Relaxed structures: Ni4SiGe3

In Ni4SiGe3, every Ni atom was replaced by Co, Pd or Pt. Each began in the structure of Ni4SiGe3, and the atoms and the lattice relaxed within its symmetry.

Pd4SiGe3 (Pm), relaxed in PBE (GPAW):
{"group": "Pm", "cell": {"a": 5.81, "b": 3.536, "c": 6.313, "beta": 90.02}, "sites": [["Ge", "1a", 0.3158, 0, 0.0742], ["Ge", "1a", 0.8173, 0, 0.4225], ["Ge", "1b", 0.1861, 0.5, 0.5775], ["Pd", "1a", 0.504, 0, 0.6991], ["Pd", "1a", 0.9867, 0, 0.8134], ["Pd", "1b", 0.5058, 0.5, 0.3048], ["Pd", "1b", 0.998, 0.5, 0.1841], ["Si", "1b", 0.6862, 0.5, 0.9243]]}
